Relaxed structures from a DFT study of N on O's site in Al2O3 (R-3c)

They can include metastable forms and reference structures, such as a clean host or a free molecule. Learned potentials proposed many of the starting structures, and made any amorphous part.

A periodic cell (Al32NO47, charge -1), relaxed in r2SCAN:
80
Lattice="-4.7595 -8.2436 0 -9.5189 0 0 -4.7595 -2.7479 -8.6638" pbc="T T T"
Al -14.279 -8.249 -8.423
Al -9.517 -8.239 -8.428
Al -11.902 -4.118 -8.417
Al -7.127 -4.118 -8.419
O -13.351 -9.621 -7.585
O -8.603 -9.597 -7.62
O -15.922 -8.358 -7.575
O -11.172 -8.348 -7.592
O -13.549 -6.768 -7.586
O -8.789 -6.754 -7.584
O -10.976 -5.494 -7.578
O -6.223 -5.51 -7.592
O -13.564 -4.257 -7.615
O -8.783 -4.231 -7.584
O -11.146 -2.635 -7.613
O -6.393 -2.634 -7.581
Al -11.902 -6.873 -6.737
Al -7.136 -6.879 -6.738
Al -9.523 -2.748 -6.738
Al -4.708 -2.74 -6.707
Al -11.897 -9.624 -6.259
Al -14.278 -5.483 -6.258
Al -9.513 -5.498 -6.253
Al -16.678 -9.648 -6.215
O -14.982 -9.724 -5.42
O -10.294 -9.699 -5.408
O -12.629 -8.138 -5.419
O -7.87 -8.104 -5.416
O -15.196 -6.87 -5.415
O -10.436 -6.873 -5.418
O -12.629 -5.638 -5.417
O -7.869 -5.604 -5.413
O -10.222 -4.019 -5.413
O -5.536 -4.043 -5.425
N -12.843 -2.749 -5.415
O -8.061 -2.749 -5.416
Al -9.519 -8.258 -4.575
Al -14.273 -8.244 -4.579
Al -11.918 -4.094 -4.617
Al -7.137 -4.117 -4.573
Al -11.894 -6.863 -4.095
Al -7.142 -6.868 -4.095
Al -9.522 -2.75 -4.094
Al -4.706 -2.757 -4.124
O -6.217 -8.247 -3.254
O -11.163 -5.384 -3.258
O -6.392 -2.864 -3.252
O -10.982 -8.233 -3.241
O -13.548 -6.988 -3.25
O -8.789 -6.973 -3.247
O -6.412 -5.393 -3.24
O -8.591 -4.12 -3.247
O -3.843 -4.145 -3.212
O -11.144 -2.862 -3.219
O -8.783 -1.266 -3.248
O -4.045 -1.24 -3.218
Al -9.52 -5.493 -2.41
Al -4.757 -5.503 -2.404
Al -7.127 -1.381 -2.413
Al -2.382 -1.379 -2.415
Al -14.273 -8.249 -1.927
Al -9.518 -8.241 -1.922
Al -11.901 -4.125 -1.944
Al -7.132 -4.123 -1.93
O -12.625 -8.359 -1.087
O -7.864 -8.351 -1.078
O -10.248 -6.756 -1.085
O -5.491 -6.76 -1.095
O -12.812 -5.497 -1.085
O -8.058 -5.497 -1.085
O -10.248 -4.239 -1.084
O -5.491 -4.235 -1.073
O -7.864 -2.643 -1.091
O -3.107 -2.636 -1.083
O -10.44 -1.372 -1.086
O -5.68 -1.377 -1.082
Al -11.902 -6.869 -0.225
Al -7.132 -6.871 -0.238
Al -9.518 -2.753 -0.246
Al -4.755 -2.745 -0.242

A periodic cell (Al32NO47, charge +1), relaxed in r2SCAN:
80
Lattice="-4.7595 -8.2436 0 -9.5189 0 0 -4.7595 -2.7479 -8.6638" pbc="T T T"
Al -14.287 -8.218 -8.406
Al -9.542 -8.223 -8.415
Al -11.923 -4.107 -8.391
Al -7.156 -4.124 -8.434
O -13.38 -9.62 -7.599
O -8.616 -9.593 -7.571
O -15.933 -8.329 -7.572
O -11.198 -8.342 -7.595
O -13.549 -6.729 -7.574
O -8.799 -6.732 -7.597
O -10.984 -5.476 -7.586
O -6.221 -5.478 -7.591
O -8.802 -4.219 -7.598
O -6.451 -2.629 -7.616
O -13.544 -4.167 -7.502
O -11.198 -2.625 -7.544
Al -11.901 -6.851 -6.741
Al -7.149 -6.832 -6.746
Al -9.532 -2.749 -6.728
Al -4.828 -2.67 -6.737
Al -11.954 -9.601 -6.276
Al -16.614 -9.536 -6.256
Al -9.536 -5.483 -6.267
Al -14.271 -5.486 -6.247
O -7.872 -8.063 -5.46
O -14.973 -9.706 -5.41
O -10.335 -9.732 -5.443
O -12.631 -8.111 -5.411
O -15.198 -6.851 -5.409
O -10.448 -6.866 -5.424
O -12.621 -5.573 -5.397
O -7.897 -5.605 -5.418
O -10.256 -4.005 -5.408
O -5.545 -4.031 -5.427
O -8.072 -2.752 -5.418
N -12.789 -2.511 -5.128
Al -9.527 -8.267 -4.665
Al -14.27 -8.226 -4.568
Al -7.205 -4.152 -4.578
Al -11.865 -4.126 -4.493
Al -11.883 -6.886 -4.093
Al -7.137 -6.885 -4.095
Al -4.884 -2.958 -4.102
Al -9.5 -2.739 -4.089
O -3.681 -1.604 -3.827
O -10.888 -8.315 -3.253
O -6.205 -8.26 -3.258
O -8.791 -7.079 -3.24
O -13.525 -7.001 -3.234
O -11.159 -5.424 -3.227
O -6.421 -5.399 -3.247
O -3.847 -4.184 -3.213
O -8.597 -4.138 -3.247
O -11.081 -2.927 -3.174
O -6.438 -2.881 -3.226
O -8.77 -1.265 -3.237
Al -9.514 -5.492 -2.407
Al -4.77 -5.534 -2.389
Al -7.134 -1.386 -2.392
Al -2.292 -1.426 -2.426
Al -14.257 -8.249 -1.92
Al -11.899 -4.15 -1.884
Al -7.148 -4.132 -1.908
Al -9.587 -8.138 -1.828
O -7.899 -8.39 -1.164
O -12.606 -8.355 -1.071
O -5.496 -6.771 -1.088
O -12.837 -5.5 -1.059
O -8.079 -5.513 -1.095
O -10.243 -4.235 -1.06
O -5.504 -4.237 -1.077
O -7.869 -2.627 -1.058
O -3.124 -2.626 -1.127
O -10.432 -1.363 -1.07
O -5.645 -1.371 -1.125
O -10.29 -6.716 -1.048
Al -7.148 -6.879 -0.263
Al -11.938 -6.854 -0.208
Al -9.529 -2.743 -0.233
Al -4.766 -2.746 -0.25

A periodic cell (Al32NO47, charge +1, atomic moments summing to 1.5 μB), relaxed in r2SCAN:
80
Lattice="-4.7595 -8.2436 0 -9.5189 0 0 -4.7595 -2.7479 -8.6638" pbc="T T T"
Al -14.27 -8.235 -8.428
Al -9.528 -8.227 -8.431
Al -11.894 -4.122 -8.425
Al -7.156 -4.125 -8.437
O -13.365 -9.613 -7.583
O -8.599 -9.604 -7.602
O -11.17 -8.361 -7.577
O -15.927 -8.314 -7.61
O -13.546 -6.742 -7.581
O -8.789 -6.748 -7.586
O -10.979 -5.491 -7.575
O -6.203 -5.466 -7.577
O -8.796 -4.229 -7.582
O -11.174 -2.625 -7.583
O -6.449 -2.631 -7.599
O -13.524 -4.19 -7.536
Al -4.827 -2.708 -6.827
Al -11.893 -6.872 -6.739
Al -7.135 -6.827 -6.745
Al -9.515 -2.751 -6.741
Al -11.912 -9.616 -6.265
Al -16.611 -9.504 -6.348
Al -14.259 -5.492 -6.252
Al -9.519 -5.503 -6.261
O -10.197 -9.763 -5.426
O -15.008 -9.724 -5.429
O -12.623 -8.146 -5.411
O -7.862 -8.116 -5.431
O -15.194 -6.86 -5.419
O -10.435 -6.882 -5.414
O -12.62 -5.629 -5.4
O -7.861 -5.598 -5.421
O -10.246 -4.02 -5.403
O -5.436 -3.98 -5.406
N -12.653 -2.752 -5.418
O -8.056 -2.749 -5.416
Al -14.279 -8.24 -4.571
Al -9.501 -8.25 -4.581
Al -7.153 -4.126 -4.566
Al -11.849 -4.236 -4.486
Al -11.894 -6.914 -4.088
Al -7.133 -6.87 -4.093
Al -9.514 -2.749 -4.091
Al -4.827 -2.788 -4.006
O -10.962 -8.275 -3.255
O -6.219 -8.251 -3.258
O -8.785 -6.999 -3.251
O -6.411 -5.379 -3.256
O -8.797 -1.267 -3.25
O -4.006 -1.307 -3.296
O -13.548 -6.991 -3.247
O -11.168 -5.427 -3.223
O -8.604 -4.13 -3.248
O -3.839 -4.136 -3.231
O -11.17 -2.874 -3.249
O -6.447 -2.864 -3.232
Al -9.511 -5.507 -2.404
Al -4.768 -5.514 -2.402
Al -7.156 -1.372 -2.396
Al -2.374 -1.378 -2.407
Al -14.285 -8.247 -1.93
Al -9.525 -8.242 -1.924
Al -11.906 -4.126 -1.892
Al -7.149 -4.124 -1.912
O -12.631 -8.358 -1.087
O -7.875 -8.362 -1.099
O -10.25 -6.764 -1.083
O -5.498 -6.762 -1.089
O -12.831 -5.497 -1.085
O -8.066 -5.497 -1.085
O -10.248 -4.233 -1.085
O -5.496 -4.232 -1.079
O -7.876 -2.633 -1.069
O -3.113 -2.638 -1.082
O -10.441 -1.372 -1.08
O -5.68 -1.376 -1.089
Al -11.907 -6.867 -0.279
Al -7.149 -6.869 -0.257
Al -9.526 -2.751 -0.245
Al -4.765 -2.745 -0.239

A periodic cell (Al32NO47, charge +3), relaxed in r2SCAN:
80
Lattice="-4.7595 -8.2436 0 -9.5189 0 0 -4.7595 -2.7479 -8.6638" pbc="T T T"
Al -11.841 -4.213 -8.531
Al -14.273 -8.27 -8.413
Al -9.567 -8.188 -8.448
Al -7.146 -4.102 -8.448
O -13.399 -9.636 -7.553
O -8.592 -9.546 -7.605
O -11.193 -8.356 -7.57
O -15.938 -8.329 -7.617
O -13.564 -6.681 -7.593
O -8.764 -6.738 -7.595
O -10.971 -5.502 -7.575
O -6.12 -5.406 -7.57
O -8.779 -4.226 -7.583
O -6.456 -2.611 -7.6
O -11.278 -2.827 -7.296
O -13.229 -3.923 -7.188
Al -4.903 -2.565 -6.785
Al -11.901 -6.865 -6.733
Al -7.118 -6.788 -6.75
Al -9.424 -2.795 -6.63
Al -16.621 -9.404 -6.321
Al -9.496 -5.533 -6.257
N -12.316 -3.203 -6.272
Al -11.938 -9.578 -6.25
Al -14.276 -5.512 -6.162
O -15.049 -9.744 -5.418
O -10.184 -9.738 -5.405
O -12.649 -8.144 -5.403
O -7.881 -8.112 -5.403
O -15.209 -6.882 -5.415
O -10.441 -6.888 -5.417
O -12.627 -5.667 -5.388
O -7.833 -5.601 -5.428
O -5.419 -3.931 -5.396
O -8.026 -2.723 -5.377
O -10.118 -4.066 -5.349
Al -14.297 -8.256 -4.552
Al -9.516 -8.223 -4.555
Al -11.769 -4.265 -4.583
Al -7.156 -4.13 -4.556
Al -11.917 -6.917 -4.085
Al -7.144 -6.869 -4.073
Al -9.507 -2.76 -4.042
Al -4.899 -2.754 -3.954
O -6.417 -5.369 -3.259
O -3.829 -4.092 -3.337
O -11.198 -2.873 -3.309
O -4.025 -1.304 -3.294
O -10.977 -8.267 -3.243
O -6.228 -8.249 -3.243
O -13.558 -6.995 -3.229
O -8.8 -6.996 -3.231
O -11.179 -5.429 -3.24
O -8.604 -4.13 -3.206
O -6.487 -2.854 -3.197
O -8.817 -1.261 -3.23
Al -9.531 -5.519 -2.411
Al -4.778 -5.494 -2.437
Al -2.391 -1.376 -2.431
Al -7.181 -1.347 -2.428
Al -11.933 -4.11 -1.98
Al -14.303 -8.231 -1.915
Al -9.526 -8.246 -1.911
Al -7.171 -4.132 -1.9
O -7.872 -8.367 -1.098
O -5.504 -6.746 -1.077
O -8.098 -5.503 -1.06
O -12.876 -5.439 -1.142
O -10.306 -4.298 -1.116
O -5.508 -4.206 -1.092
O -3.089 -2.633 -1.097
O -5.683 -1.379 -1.072
O -12.628 -8.361 -1.025
O -10.293 -6.818 -1.022
O -7.929 -2.622 -1.03
O -10.41 -1.379 -1.049
Al -11.994 -6.768 -0.362
Al -7.16 -6.871 -0.26
Al -9.615 -2.873 -0.347
Al -4.726 -2.748 -0.238

A periodic cell (Al32NO47, atomic moments summing to 0.7 μB), relaxed in r2SCAN:
80
Lattice="-4.7595 -8.2436 0 -9.5189 0 0 -4.7595 -2.7479 -8.6638" pbc="T T T"
Al -14.278 -8.24 -8.423
Al -9.526 -8.234 -8.426
Al -11.901 -4.116 -8.418
Al -7.141 -4.12 -8.424
O -13.362 -9.617 -7.585
O -8.603 -9.599 -7.611
O -15.927 -8.345 -7.587
O -11.178 -8.349 -7.586
O -8.79 -6.753 -7.584
O -13.551 -6.746 -7.58
O -10.979 -5.489 -7.578
O -6.214 -5.49 -7.582
O -8.79 -4.232 -7.584
O -11.156 -2.631 -7.601
O -6.422 -2.63 -7.588
O -13.54 -4.204 -7.542
Al -11.9 -6.865 -6.738
Al -7.14 -6.862 -6.741
Al -9.518 -2.754 -6.736
Al -4.782 -2.695 -6.732
Al -16.631 -9.6 -6.288
Al -11.92 -9.611 -6.26
Al -9.521 -5.502 -6.257
Al -14.279 -5.482 -6.244
O -14.988 -9.722 -5.424
O -10.284 -9.72 -5.418
O -12.634 -8.127 -5.416
O -7.87 -8.131 -5.425
O -15.201 -6.868 -5.415
O -10.442 -6.875 -5.414
O -12.626 -5.61 -5.404
O -7.875 -5.616 -5.413
O -10.228 -4.021 -5.407
O -5.526 -4.023 -5.412
N -12.79 -2.749 -5.416
O -8.063 -2.75 -5.415
Al -9.52 -8.262 -4.585
Al -14.28 -8.241 -4.573
Al -7.161 -4.131 -4.57
Al -11.872 -4.14 -4.539
Al -11.898 -6.88 -4.089
Al -7.141 -6.878 -4.091
Al -4.783 -2.805 -4.097
Al -9.518 -2.744 -4.094
O -6.22 -8.253 -3.251
O -4.021 -1.297 -3.289
O -10.974 -8.253 -3.248
O -13.55 -6.989 -3.247
O -8.791 -6.994 -3.248
O -11.167 -5.397 -3.243
O -6.42 -5.393 -3.245
O -8.602 -4.124 -3.245
O -3.844 -4.143 -3.22
O -11.154 -2.868 -3.228
O -6.422 -2.869 -3.242
O -8.789 -1.266 -3.245
Al -9.518 -5.501 -2.407
Al -4.767 -5.508 -2.404
Al -7.14 -1.379 -2.406
Al -2.382 -1.383 -2.413
Al -14.28 -8.249 -1.924
Al -9.525 -8.241 -1.929
Al -11.906 -4.127 -1.913
Al -7.142 -4.124 -1.92
O -12.628 -8.359 -1.085
O -7.874 -8.36 -1.095
O -10.25 -6.758 -1.087
O -5.497 -6.76 -1.091
O -12.825 -5.497 -1.083
O -8.067 -5.497 -1.083
O -10.25 -4.236 -1.079
O -5.496 -4.234 -1.075
O -7.874 -2.636 -1.072
O -3.109 -2.635 -1.082
O -10.439 -1.372 -1.074
O -5.678 -1.377 -1.093
Al -11.907 -6.867 -0.253
Al -7.143 -6.872 -0.247
Al -9.525 -2.751 -0.238
Al -4.761 -2.745 -0.242

A periodic cell (Al32NO47, charge +2, atomic moments summing to 0.8 μB), relaxed in r2SCAN:
80
Lattice="-4.7595 -8.2436 0 -9.5189 0 0 -4.7595 -2.7479 -8.6638" pbc="T T T"
Al -9.534 -8.201 -8.45
Al -14.266 -8.251 -8.424
Al -11.782 -4.092 -8.449
Al -7.137 -4.108 -8.444
O -13.359 -9.604 -7.576
O -8.6 -9.555 -7.609
O -11.171 -8.35 -7.574
O -15.919 -8.293 -7.618
O -13.551 -6.668 -7.588
O -8.764 -6.738 -7.598
O -10.963 -5.481 -7.571
O -6.115 -5.41 -7.567
O -8.768 -4.231 -7.592
O -11.11 -2.586 -7.614
O -6.445 -2.614 -7.603
O -13.199 -3.911 -7.048
Al -4.9 -2.535 -6.768
Al -11.89 -6.863 -6.735
Al -7.122 -6.824 -6.745
Al -9.489 -2.76 -6.732
Al -16.6 -9.514 -6.376
Al -11.957 -9.591 -6.251
Al -9.504 -5.517 -6.266
Al -14.282 -5.512 -6.157
N -12.674 -3.143 -5.893
O -15.037 -9.746 -5.424
O -10.236 -9.737 -5.396
O -12.651 -8.152 -5.406
O -7.864 -8.161 -5.43
O -15.21 -6.883 -5.404
O -10.433 -6.891 -5.421
O -12.629 -5.695 -5.373
O -7.852 -5.618 -5.427
O -10.206 -4.042 -5.411
O -5.479 -3.962 -5.375
O -8.062 -2.746 -5.41
Al -14.296 -8.266 -4.556
Al -9.504 -8.239 -4.576
Al -7.183 -4.137 -4.555
Al -11.82 -4.267 -4.546
Al -11.911 -6.93 -4.083
Al -7.138 -6.884 -4.084
Al -9.528 -2.758 -4.092
Al -4.902 -2.779 -3.968
O -8.787 -7.009 -3.254
O -3.849 -4.118 -3.294
O -11.202 -2.882 -3.299
O -4.021 -1.322 -3.31
O -10.976 -8.274 -3.241
O -6.226 -8.261 -3.245
O -13.56 -7.006 -3.232
O -11.178 -5.432 -3.244
O -6.424 -5.381 -3.25
O -8.62 -4.13 -3.23
O -6.496 -2.861 -3.194
O -8.814 -1.278 -3.234
Al -9.525 -5.527 -2.419
Al -4.777 -5.512 -2.418
Al -7.179 -1.355 -2.393
Al -2.39 -1.39 -2.433
Al -11.928 -4.135 -1.952
Al -14.294 -8.24 -1.919
Al -9.52 -8.248 -1.928
Al -7.161 -4.117 -1.894
O -7.864 -8.367 -1.106
O -10.247 -6.77 -1.094
O -5.503 -6.753 -1.085
O -12.841 -5.487 -1.117
O -8.079 -5.484 -1.07
O -10.286 -4.28 -1.119
O -5.494 -4.215 -1.088
O -3.083 -2.641 -1.096
O -5.666 -1.385 -1.095
O -12.642 -8.365 -1.038
O -7.902 -2.598 -0.995
O -10.406 -1.38 -1.045
Al -7.152 -6.861 -0.261
Al -11.907 -6.834 -0.303
Al -9.592 -2.861 -0.344
Al -4.728 -2.747 -0.243

A periodic cell (Al32NO47, charge +5), relaxed in r2SCAN:
80
Lattice="-4.7595 -8.2436 0 -9.5189 0 0 -4.7595 -2.7479 -8.6638" pbc="T T T"
Al -14.293 -8.21 -8.439
Al -9.558 -8.238 -8.423
Al -11.917 -4.125 -8.41
Al -7.191 -4.141 -8.323
O -15.96 -8.27 -7.663
O -13.415 -9.598 -7.583
O -11.185 -8.373 -7.566
O -8.813 -6.752 -7.615
O -13.578 -6.744 -7.612
O -11.001 -5.491 -7.593
O -6.228 -5.473 -7.578
O -8.836 -4.245 -7.584
O -6.511 -2.618 -7.597
O -8.598 -9.643 -7.541
O -13.531 -4.191 -7.519
O -11.213 -2.609 -7.542
Al -4.9 -2.746 -6.914
Al -11.933 -6.879 -6.784
Al -7.173 -6.816 -6.76
Al -9.537 -2.757 -6.8
Al -16.558 -9.426 -6.436
Al -11.938 -9.616 -6.277
Al -14.31 -5.537 -6.287
Al -9.554 -5.499 -6.306
O -7.88 -8.152 -5.45
O -12.686 -5.692 -5.45
O -5.467 -4.016 -5.451
O -8.056 -2.778 -5.458
O -10.11 -9.824 -5.392
O -15.03 -9.694 -5.438
O -12.626 -8.178 -5.394
O -15.231 -6.882 -5.42
O -10.493 -6.839 -5.427
O -7.92 -5.641 -5.434
O -10.305 -3.989 -5.392
Al -9.55 -8.169 -4.713
Al -14.287 -8.207 -4.557
Al -11.824 -4.486 -4.585
Al -7.197 -4.209 -4.599
N -12.074 -2.321 -4.259
Al -9.356 -2.74 -4.178
Al -11.907 -7.007 -4.079
Al -7.144 -6.889 -4.101
Al -4.999 -2.926 -4.1
O -3.475 -1.645 -3.625
O -11.137 -2.593 -3.36
O -10.879 -8.354 -3.278
O -8.802 -7.106 -3.258
O -6.431 -5.387 -3.281
O -8.63 -4.14 -3.285
O -3.802 -4.11 -3.328
O -8.8 -1.269 -3.256
O -6.221 -8.234 -3.217
O -13.537 -6.997 -3.238
O -11.19 -5.414 -3.213
O -6.491 -2.883 -3.24
Al -9.513 -5.487 -2.42
Al -4.816 -5.54 -2.408
Al -7.156 -1.401 -2.38
Al -2.28 -1.195 -2.133
Al -14.232 -8.216 -1.909
Al -7.172 -4.124 -1.911
Al -9.631 -8.121 -1.817
Al -11.974 -4.21 -1.777
O -10.281 -4.159 -1.164
O -12.599 -8.361 -1.093
O -7.96 -8.339 -1.077
O -5.519 -6.772 -1.072
O -10.313 -6.682 -1.08
O -12.896 -5.535 -1.078
O -8.102 -5.496 -1.107
O -5.496 -4.233 -1.129
O -7.88 -2.624 -1.075
O -3.1 -2.612 -1.134
O -5.65 -1.37 -1.129
O -10.414 -1.317 -1.016
Al -11.945 -6.872 -0.276
Al -7.177 -6.84 -0.252
Al -4.794 -2.756 -0.264
Al -9.521 -2.743 -0.249

A periodic cell (Al32NO47, charge +4, atomic moments summing to 0.8 μB), relaxed in r2SCAN:
80
Lattice="-4.7595 -8.2436 0 -9.5189 0 0 -4.7595 -2.7479 -8.6638" pbc="T T T"
Al -14.289 -8.216 -8.432
Al -9.549 -8.243 -8.413
Al -11.915 -4.126 -8.405
Al -7.188 -4.148 -8.36
O -13.382 -9.604 -7.612
O -11.177 -8.373 -7.569
O -15.949 -8.286 -7.634
O -8.806 -6.752 -7.606
O -13.568 -6.744 -7.604
O -10.994 -5.494 -7.591
O -6.221 -5.472 -7.58
O -8.828 -4.24 -7.589
O -6.498 -2.633 -7.616
O -8.591 -9.647 -7.518
O -13.536 -4.191 -7.525
O -11.204 -2.619 -7.536
Al -4.901 -2.746 -6.897
Al -11.918 -6.879 -6.772
Al -7.164 -6.82 -6.754
Al -9.518 -2.74 -6.796
Al -16.532 -9.451 -6.368
Al -11.924 -9.616 -6.278
Al -14.292 -5.527 -6.279
Al -9.548 -5.493 -6.294
O -14.948 -9.692 -5.471
O -8.04 -2.78 -5.457
O -10.149 -9.818 -5.412
O -12.609 -8.161 -5.4
O -7.869 -8.13 -5.445
O -15.218 -6.87 -5.416
O -10.471 -6.852 -5.422
O -12.659 -5.662 -5.439
O -7.908 -5.628 -5.43
O -10.304 -3.996 -5.403
O -5.442 -4.007 -5.434
Al -9.536 -8.198 -4.69
Al -14.273 -8.215 -4.571
Al -7.196 -4.189 -4.59
Al -11.827 -4.43 -4.534
N -12.216 -2.235 -4.393
Al -9.398 -2.715 -4.197
Al -11.894 -6.986 -4.079
Al -7.142 -6.886 -4.094
Al -4.972 -2.921 -4.063
O -3.639 -1.607 -3.607
O -11.243 -2.637 -3.468
O -10.879 -8.349 -3.27
O -6.434 -5.383 -3.272
O -8.644 -4.12 -3.286
O -3.81 -4.148 -3.295
O -8.797 -1.27 -3.252
O -6.222 -8.242 -3.236
O -8.804 -7.086 -3.248
O -13.535 -6.999 -3.241
O -11.182 -5.424 -3.205
O -6.487 -2.883 -3.231
Al -9.511 -5.482 -2.417
Al -4.809 -5.541 -2.403
Al -7.16 -1.395 -2.38
Al -2.303 -1.244 -2.205
Al -14.245 -8.23 -1.922
Al -7.168 -4.123 -1.908
Al -9.624 -8.121 -1.816
Al -11.985 -4.216 -1.789
O -10.287 -4.168 -1.155
O -12.608 -8.361 -1.082
O -7.946 -8.357 -1.104
O -5.515 -6.778 -1.075
O -10.309 -6.69 -1.065
O -12.888 -5.545 -1.056
O -8.099 -5.493 -1.109
O -5.499 -4.239 -1.114
O -7.878 -2.626 -1.07
O -3.104 -2.625 -1.131
O -5.652 -1.372 -1.124
O -10.429 -1.347 -1.055
Al -7.176 -6.851 -0.259
Al -4.789 -2.761 -0.256
Al -9.524 -2.747 -0.251
Al -11.939 -6.878 -0.239

A periodic cell (Al32NO47, charge +4, atomic moments summing to 0.8 μB), relaxed in r2SCAN:
80
Lattice="-4.7595 -8.2436 0 -9.5189 0 0 -4.7595 -2.7479 -8.6638" pbc="T T T"
Al -14.25 -8.241 -8.421
Al -9.493 -8.184 -8.428
Al -11.855 -4.187 -8.423
Al -7.199 -4.125 -8.436
Al -4.732 -2.736 -7.912
O -13.372 -9.634 -7.589
O -8.54 -9.548 -7.613
O -11.142 -8.371 -7.604
O -15.908 -8.295 -7.63
O -13.531 -6.763 -7.587
O -8.772 -6.75 -7.554
O -6.215 -5.458 -7.615
O -13.507 -4.284 -7.619
O -8.802 -4.234 -7.556
O -11.216 -2.651 -7.556
O -6.461 -2.64 -7.638
O -10.965 -5.522 -7.55
Al -11.887 -6.91 -6.734
Al -7.111 -6.806 -6.74
Al -9.542 -2.761 -6.728
Al -16.575 -9.461 -6.401
Al -11.952 -9.662 -6.309
Al -14.233 -5.495 -6.305
Al -9.52 -5.521 -6.146
N -4.775 -2.747 -5.619
O -10.292 -9.874 -5.373
O -15.055 -9.74 -5.437
O -12.609 -8.166 -5.431
O -7.867 -8.177 -5.421
O -10.428 -6.94 -5.39
O -15.191 -6.832 -5.438
O -12.628 -5.594 -5.408
O -7.84 -5.59 -5.392
O -10.305 -4.021 -5.389
O -5.486 -3.908 -5.442
O -8.086 -2.759 -5.413
Al -14.283 -8.241 -4.642
Al -9.475 -8.311 -4.528
Al -7.154 -4.075 -4.514
Al -11.848 -4.283 -4.432
Al -11.866 -6.951 -4.092
Al -7.132 -6.848 -4.096
Al -9.541 -2.76 -4.1
O -6.202 -8.224 -3.274
O -13.523 -7.02 -3.267
O -11.211 -2.869 -3.273
O -8.818 -1.275 -3.268
O -10.97 -8.305 -3.224
O -8.774 -7.004 -3.247
O -11.159 -5.455 -3.21
O -6.382 -5.381 -3.235
O -3.813 -4.158 -3.235
O -8.608 -4.126 -3.246
O -6.435 -2.871 -3.188
O -3.998 -1.278 -3.223
Al -4.752 -2.769 -2.605
Al -4.726 -5.573 -2.445
Al -9.496 -5.519 -2.418
Al -7.21 -1.391 -2.427
Al -2.331 -1.326 -2.442
Al -14.28 -8.257 -2.05
Al -9.495 -8.202 -1.919
Al -11.854 -4.17 -1.885
Al -7.187 -4.143 -1.915
O -5.433 -4.141 -1.164
O -3.218 -2.667 -1.169
O -5.605 -1.467 -1.15
O -7.856 -8.378 -1.097
O -10.231 -6.771 -1.077
O -12.832 -5.5 -1.096
O -8.056 -5.505 -1.088
O -10.232 -4.244 -1.098
O -7.855 -2.637 -1.082
O -12.691 -8.362 -1.01
O -5.442 -6.829 -1.015
O -10.41 -1.341 -1.043
Al -7.177 -6.867 -0.268
Al -11.858 -6.837 -0.301
Al -9.502 -2.802 -0.266
Al -4.754 -2.751 -0.038

A periodic cell (Al32NO47, charge +3), relaxed in r2SCAN:
80
Lattice="-4.7595 -8.2436 0 -9.5189 0 0 -4.7595 -2.7479 -8.6638" pbc="T T T"
Al -14.249 -8.241 -8.431
Al -9.519 -8.195 -8.436
Al -11.851 -4.158 -8.433
Al -7.175 -4.142 -8.445
O -13.377 -9.636 -7.586
O -8.546 -9.555 -7.592
O -11.161 -8.381 -7.588
O -15.904 -8.283 -7.63
O -13.53 -6.765 -7.586
O -8.776 -6.75 -7.578
O -10.964 -5.517 -7.574
O -6.195 -5.469 -7.598
O -13.502 -4.273 -7.601
O -8.798 -4.241 -7.578
O -6.447 -2.643 -7.625
O -11.228 -2.632 -7.518
Al -4.735 -2.738 -7.316
Al -7.128 -6.803 -6.751
Al -11.88 -6.894 -6.745
Al -9.531 -2.776 -6.736
Al -16.529 -9.429 -6.397
Al -11.976 -9.639 -6.307
Al -14.243 -5.534 -6.301
Al -9.519 -5.52 -6.25
O -10.327 -9.769 -5.384
O -15.035 -9.731 -5.422
O -7.868 -8.176 -5.419
O -12.621 -8.149 -5.419
O -15.198 -6.852 -5.424
O -10.438 -6.908 -5.406
O -12.625 -5.588 -5.412
O -7.862 -5.612 -5.412
O -10.276 -4.031 -5.409
O -5.568 -3.992 -5.448
O -8.087 -2.758 -5.416
N -4.734 -2.753 -5.415
Al -14.279 -8.24 -4.582
Al -9.484 -8.225 -4.529
Al -7.215 -4.12 -4.524
Al -11.769 -4.332 -4.435
Al -11.889 -6.958 -4.079
Al -7.122 -6.864 -4.086
Al -9.531 -2.74 -4.095
Al -4.735 -2.779 -3.511
O -6.205 -8.242 -3.259
O -13.537 -7.008 -3.253
O -11.228 -2.882 -3.315
O -8.8 -1.273 -3.253
O -10.955 -8.29 -3.233
O -8.77 -6.994 -3.245
O -11.144 -5.476 -3.202
O -6.402 -5.377 -3.244
O -3.786 -4.205 -3.241
O -8.618 -4.123 -3.246
O -6.447 -2.87 -3.206
O -3.985 -1.241 -3.228
Al -4.76 -5.564 -2.395
Al -9.489 -5.519 -2.401
Al -7.176 -1.373 -2.386
Al -2.332 -1.357 -2.398
Al -14.275 -8.259 -1.964
Al -9.507 -8.233 -1.891
Al -11.881 -4.155 -1.861
Al -7.149 -4.136 -1.894
O -12.642 -8.363 -1.059
O -7.857 -8.371 -1.087
O -10.231 -6.772 -1.065
O -5.469 -6.787 -1.065
O -12.826 -5.507 -1.083
O -8.056 -5.505 -1.084
O -10.232 -4.241 -1.103
O -5.468 -4.226 -1.103
O -3.123 -2.651 -1.111
O -7.858 -2.643 -1.079
O -10.426 -1.383 -1.088
O -5.666 -1.386 -1.078
Al -11.881 -6.86 -0.308
Al -7.15 -6.874 -0.275
Al -9.506 -2.78 -0.276
Al -4.755 -2.753 -0.203
